Ti3NbC3N (Amm2)

The starting structure is that of TiC (Fm-3m), with 1/4 of the Ti replaced by Nb and 1/4 of the C replaced by N in one ordered arrangement.

The geometry is from r2SCAN (our DFT code, 500 eV cutoff) under symmetry constraints. Values from PBEsol (our DFT code) and the machine-learned potential SevenNet-l3i5 follow a separate relaxation.

Computing times, on virtual CPUs of a shared AMD EPYC server
Method | k-points | One run
r2SCAN (our DFT code) | 11×7×7 | 56 s on 1 CPU
PBEsol (our DFT code) | 11×7×7 | 40 s on 1 CPU
OFR2 (VASP) | 11×7×7 | not given
r2SCAN+D3(BJ)-ATM+SOC (our DFT code) | 11×7×7 | 2.8 min on 1 CPU
HSE06 (our DFT code) | 9×6×6 | 1.9 min on 2 CPUs
SevenNet-l3i5 | n/a | under 1 s on 1 CPU
One run is the wall time to compute the 8-atom cell from scratch, at fixed geometry with those k-points, plus any analysis of its bands, orbitals and charges, which differs between methods.

The formation energy's elemental references include diamond-cubic C. The resistivity is only the part that phonons cause in a perfect, ordered crystal, by the Boltzmann equation with harmonic phonons and no thermal expansion. In tests, half of 74 compounds measured 1.1 to 2 times r2SCAN's value, or 1.2 to 2.1 times PBEsol's, in part from their defects. A quarter measured more, carbides often several times as much, and a few about a third less than was computed. The mean over directions is the inverse of the mean conductivity, and is near a polycrystal's value.

The crystal is orthorhombic (Amm2). Its primitive cell in extended XYZ format, in Å:
8
Lattice="3.0759 0 0 0 3.0763 4.3427 0 -3.0763 4.3427" pbc="T T T"
C 0 1.564 4.341
C 1.538 0 2.157
C 0 -1.564 4.341
N 1.538 0 6.536
Ti 0 1.53 2.175
Ti 1.538 0 0.003
Ti 0 -1.53 2.175
Nb 1.538 0 4.328

Method | Formation energy (eV/atom) | Volume per atom (Å³) | Resistivity from phonons at 300 K (mean over directions), in μΩ cm | Bulk modulus (GPa)
r2SCAN | −1.202 | 10.27 | 18.3 | n/a
PBEsol | −1.119 | 10.05 | 16.3 | 288
SevenNet-l3i5 | −1.030 | 10.41 | n/a | 263

It has no band gap in r2SCAN. It has none in HSE06 either. The tight-binding model GFN1-xTB disagrees on the volume per atom, giving 9.16 Å³.

At 0 K, r2SCAN finds no imaginary vibration in a supercell of 128 atoms.